Relaxed structures: Si4N4SO

One point defect at a time was put into Si4N4SO: N vacancy (site 1 of 2); N vacancy (site 2 of 2); Si vacancy (4-fold site). The perfect cell has 30 atoms. Its lattice was held, and the atoms relaxed.

A neutral N vacancy (site 1 of 2) in Si4N4SO (Cm), 30-atom cell, spin-polarized, relaxed in PBE (VASP):
29
Lattice="4.7623 2.7216 4.8549 -4.7623 2.7216 4.8549 0 -5.5381 4.9062" pbc="T T T"
Si -1.794 -0.803 3.51
Si -2.955 1.947 3.593
S 0.072 -1.776 3.706
N 1.954 0.757 4.209
N -1.903 0.746 4.333
Si 1.666 0.824 5.922
Si -1.551 0.776 6.059
O -0.112 -4.327 6.343
O 0.063 0.921 6.293
N 2.235 -0.618 6.707
N 2.52 2.148 6.693
N -2.212 -0.683 6.761
Si -2.865 1.991 8.075
Si 2.975 -3.547 8.42
Si 1.809 -0.823 8.376
Si -1.837 -0.851 8.46
S 0.001 -1.828 8.861
S -0.006 3.686 8.882
N -1.918 0.76 9.087
N 2.844 -1.992 9.165
N 1.948 0.726 9.156
N -2.866 -2.044 9.285
Si -1.616 0.841 10.794
Si 3.065 -1.901 10.881
Si 1.594 0.799 10.857
Si -3.266 -1.867 10.998
O -0.011 0.987 11.141
N -2.187 -0.627 11.597
N 2.132 -0.656 11.655

A neutral N vacancy (site 2 of 2) in Si4N4SO (Cm), 30-atom cell, spin-polarized, relaxed in PBE (VASP):
29
Lattice="4.7623 2.7216 4.8549 -4.7623 2.7216 4.8549 0 -5.5381 4.9062" pbc="T T T"
Si 3.014 1.951 3.53
Si -1.797 -0.895 3.596
Si -2.872 2.041 3.654
S 0.065 -1.873 3.898
N 1.958 0.762 4.259
Si -1.708 0.884 5.722
Si 1.579 0.853 5.958
O -0.068 0.995 6.073
O -0.014 -4.511 6.401
N -2.26 -0.558 6.651
N 2.185 -0.616 6.723
N -2.541 2.172 6.651
N -2.51 -3.357 6.841
N 2.509 2.127 6.767
Si -1.82 -0.759 8.337
Si -2.911 1.931 8.331
Si 1.788 -0.891 8.4
S -0.055 -1.869 8.773
S 0.093 3.67 8.871
N -1.839 0.786 9.12
N 2.853 -2.036 9.211
N -2.93 -1.86 9.157
N 1.879 0.653 9.18
Si -1.608 0.84 10.846
Si -3.162 -1.872 10.886
Si 3.133 -1.941 10.933
Si 1.607 0.8 10.889
O -0.004 0.941 11.213
N -2.194 -0.619 11.625

A neutral Si vacancy (4-fold site) in Si4N4SO (Cm), 30-atom cell, spin-polarized, relaxed in PBE (VASP):
29
Lattice="4.7623 2.7216 4.8549 -4.7623 2.7216 4.8549 0 -5.5381 4.9062" pbc="T T T"
Si -1.82 -0.77 3.47
Si 1.784 -0.807 3.491
Si -2.946 1.954 3.52
Si 2.985 1.947 3.566
S -0.025 -1.823 3.871
N 1.905 0.749 4.259
N -1.898 0.769 4.255
Si -1.619 0.817 5.96
Si 1.567 0.828 5.957
O -0.025 0.975 6.292
O 0.19 -4.29 6.583
N -2.198 -0.654 6.728
N 2.141 -0.644 6.718
N 2.542 2.049 6.662
N -2.519 2.106 6.689
Si -1.819 -0.841 8.415
Si 1.822 -0.809 8.442
S 0.021 3.603 8.745
S 0.012 -1.809 8.917
N 2.978 -1.968 8.986
N -1.948 0.729 9.144
N 1.901 0.773 9.144
N -2.838 -2.03 9.191
Si -1.624 0.846 10.846
Si 1.549 0.853 10.838
Si -3.088 -1.926 10.903
O -0.043 1.16 11.112
N -2.061 -0.677 11.596
N 1.924 -0.656 11.595
